Trigonal Ba3Al3SiGe2 from first principles

This crystal was modelled from BaAlGe (P-6m2) by replacing 33.3% of the Ge by Si in an ordered pattern.

Method
Structure relaxed by r2SCAN in the program VASP. Also run on that structure: optB88-vdW (VASP). Relaxed separately: PBE (GPAW) and the machine-learned potential MACE-MPA-0.

Computing times, on virtual CPUs of a shared server
Method | k-points | One run
r2SCAN (VASP) | 6×6×6 | not given
r2SCAN (GPAW) | 6×6×6 | 4 min on 2 CPUs
PBE (GPAW) | 6×6×6 | 82 s on 2 CPUs
optB88-vdW (VASP) | 6×6×6 | not given
r2SCAN+rVV10 (VASP) | 6×6×6 | not given
MACE-MPA-0 | n/a | under 1 s on 1 CPU
One run is the wall time to compute the 9-atom cell from scratch, at fixed geometry with those k-points, plus any analysis of its bands, orbitals and charges, which differs between methods.

The density of states is a broadened average over interpolated bands, and can be 20% or more from the value at the Fermi level itself. The k-mesh alone can make changes of about 3% in the density of states, so its trend here is hardly resolved.

Properties
Property | r2SCAN | PBE | MACE-MPA-0 | optB88-vdW
Formation energy (eV/atom) | −0.538 | −0.445 | −0.452 | n/a
Volume per atom (Å³) | 28.20 | 28.54 | 28.10 | n/a
Bulk modulus (GPa) | n/a | n/a | 40 | n/a
Density of states within 0.4 eV of E_F (states/eV per atom) | 0.48 | 0.53 | n/a | 0.54

It has no band gap in r2SCAN, and the states at the Fermi level are mainly Ba d and Al p.

Stability
At 0 K, MACE-MPA-0 finds no imaginary vibration in a supercell of 72 atoms.

Structure
The crystal is trigonal (R32). Its primitive cell in extended XYZ format, in Å:
9
Lattice="4.334 0 5.2017 -2.167 3.7533 5.2017 -2.167 -3.7533 5.2017" pbc="T T T"
Al -0.02 -2.49 7.803
Al 2.187 1.263 7.803
Al -2.167 1.228 7.803
Si -2.167 -1.251 7.803
Ge 0 2.502 7.805
Ge 2.167 -1.251 7.8
Ba 4.332 -0.001 5.202
Ba 0.002 -0.001 5.202
Ba 0 0.002 10.403